Relaxed structures: Pd2Ni2SiGe3

Biaxial strain was applied to Pd2Ni2SiGe3 in the (001) plane. Positive strain is tensile. Indices refer to the conventional cell of the ordered crystal (Pm). The atoms and the rest of the lattice relaxed, so that the only stress is the imposed one.

Pd2Ni2SiGe3 (Pm), relaxed in PBEsol (VASP):
{"group": "Pm", "cell": {"a": 5.501, "b": 3.475, "c": 5.94, "beta": 90.33}, "sites": [["Ge", "1a", 0.67, 0, 0.9103], ["Ge", "1b", 0.3339, 0.5, 0.089], ["Ge", "1b", 0.7933, 0.5, 0.4204], ["Ni", "1a", 0.5029, 0, 0.319], ["Ni", "1b", 0.4829, 0.5, 0.6835], ["Pd", "1a", 0.0067, 0, 0.1962], ["Pd", "1b", 0.0043, 0.5, 0.8012], ["Si", "1a", 0.206, 0, 0.5804]]}

Pd2Ni2SiGe3 (Pm), +1% biaxial strain in the (001) plane, relaxed in PBEsol (VASP):
{"group": "Pm", "cell": {"a": 5.556, "b": 3.51, "c": 5.868, "beta": 90.22}, "sites": [["Ge", "1a", 0.6705, 0, 0.9085], ["Ge", "1b", 0.3336, 0.5, 0.091], ["Ge", "1b", 0.7922, 0.5, 0.4175], ["Ni", "1a", 0.503, 0, 0.3197], ["Ni", "1b", 0.4822, 0.5, 0.6831], ["Pd", "1a", 0.0073, 0, 0.1963], ["Pd", "1b", 0.0048, 0.5, 0.801], ["Si", "1a", 0.2065, 0, 0.5829]]}

Pd2Ni2SiGe3 (Pm), +2% biaxial strain in the (001) plane, relaxed in PBEsol (VASP):
{"group": "Pm", "cell": {"a": 5.611, "b": 3.545, "c": 5.796, "beta": 90.12}, "sites": [["Ge", "1a", 0.6709, 0, 0.9065], ["Ge", "1b", 0.3333, 0.5, 0.0932], ["Ge", "1b", 0.7908, 0.5, 0.4147], ["Ni", "1a", 0.5031, 0, 0.3202], ["Ni", "1b", 0.4814, 0.5, 0.6827], ["Pd", "1a", 0.0077, 0, 0.1965], ["Pd", "1b", 0.0055, 0.5, 0.8007], ["Si", "1a", 0.2072, 0, 0.5855]]}

Pd2Ni2SiGe3 (Pm), +3% biaxial strain in the (001) plane, relaxed in PBEsol (VASP):
{"group": "Pm", "cell": {"a": 5.666, "b": 3.579, "c": 5.725, "beta": 90.04}, "sites": [["Ge", "1a", 0.6711, 0, 0.9044], ["Ge", "1b", 0.3332, 0.5, 0.0955], ["Ge", "1b", 0.7893, 0.5, 0.4117], ["Ni", "1a", 0.5033, 0, 0.3208], ["Ni", "1b", 0.4806, 0.5, 0.6822], ["Pd", "1a", 0.0081, 0, 0.1969], ["Pd", "1b", 0.0063, 0.5, 0.8002], ["Si", "1a", 0.2083, 0, 0.5882]]}

Pd2Ni2SiGe3 (Pm), +3% biaxial strain in the (001) plane, other dimensions held, relaxed in PBEsol (VASP):
{"group": "Pm", "cell": {"a": 5.666, "b": 3.579, "c": 5.94, "beta": 90.34}, "sites": [["Ge", "1a", 0.6736, 0, 0.908], ["Ge", "1b", 0.3305, 0.5, 0.0917], ["Ge", "1b", 0.7886, 0.5, 0.4165], ["Ni", "1a", 0.5001, 0, 0.3185], ["Ni", "1b", 0.4837, 0.5, 0.6845], ["Pd", "1a", 0.0051, 0, 0.1988], ["Pd", "1b", 0.0087, 0.5, 0.798], ["Si", "1a", 0.2098, 0, 0.584]]}
